Computed properties of InAl3N2P2 (Cmm2)

InAl3N2P2 was built from InGa3N2As2 (Cmm2; itself made from Ga3AlN4 by substitution) by replacing Ga by Al, then replacing As by P.

How was it computed?
Structure relaxed by PBEsol in the program VASP. Relaxed separately: the machine-learned potential PET-OMAD-S and r2SCAN (VASP).

Computing times, on virtual CPUs of a shared Intel Xeon server
Method | k-points | One run
PBEsol (VASP) | 7×7×7 | 2.3 min on 1 CPU
r2SCAN (VASP) | 7×7×7 | 3 min on 1 CPU
HSE06 (VASP) | 6×6×6 | 4.5 min on 16 CPUs
HSEsol (VASP) | 6×6×6 | 4.7 min on 16 CPUs
PET-OMAD-S | n/a | under 1 s on 1 CPU
One run is the wall time to compute the 8-atom cell from scratch, at fixed geometry with those k-points, plus any analysis of its bands, orbitals and charges, which differs between methods. HSE06 (VASP) takes its exact exchange from every second k-point along each axis. HSEsol (VASP) takes its exact exchange from every second k-point along each axis.

The formation energy's elemental references include orthorhombic P. Optical values are for the mean permittivity over polarisations, from direct transitions, broadened by 0.1 eV or more, and lack excitons, local fields and phonons. They have a k-mesh of their own (12×12×12), which can leave them a few per cent off. Free electrons have Gaussian fillings of 0.2 eV here, and an assumed damping of 0.1 eV. In tests on transparent crystals, the index at 589 nm was typically 11% too high in PBEsol and 6% too high in r2SCAN. In tests on known metals, the reflectance of orange or red light was typically 5 points off, but up to 30 in coloured ones such as copper and gold. In tests on known crystals, the index and extinction at 193 nm were typically 0.1 off, and at times 0.6.

Where are the atoms?
The crystal is orthorhombic (Cmm2). Its primitive cell in JSON:
{"lattice_angstrom": [[3.6255, -3.4957, 0.0], [3.6255, 3.4957, 0.0], [0.0, 0.0, 5.0227]], "species": ["N", "N", "Al", "Al", "Al", "P", "P", "In"], "fractional": [[0.73, 0.73, 0.7339], [0.27, 0.27, 0.7339], [0.5, 0.5, 0.9348], [0.0, 0.5, 0.5525], [0.5, 0.0, 0.5525], [0.267, 0.733, 0.267], [0.733, 0.267, 0.267], [0.0, 0.0, 0.9584]]}

What does the calculation predict?
Property | PBEsol | PET-OMAD-S | r2SCAN
Formation energy (eV/atom) | −0.558 | −0.556 | −0.684
Volume per atom (Å³) | 15.91 | 15.97 | 15.96
Reflectance at 589 nm (%) | 26.4 | n/a | 23.3
Refractive index at 589 nm | 3.05 | n/a | 2.84
Extinction coefficient at 193 nm | 2.32 | n/a | 2.18
Bulk modulus (GPa) | n/a | 113 | n/a

It has no band gap in PBEsol. It has none in HSE06 or HSEsol either.

What is known of its stability?
At 0 K, PET-OMAD-S finds no imaginary vibration in a supercell of 64 atoms.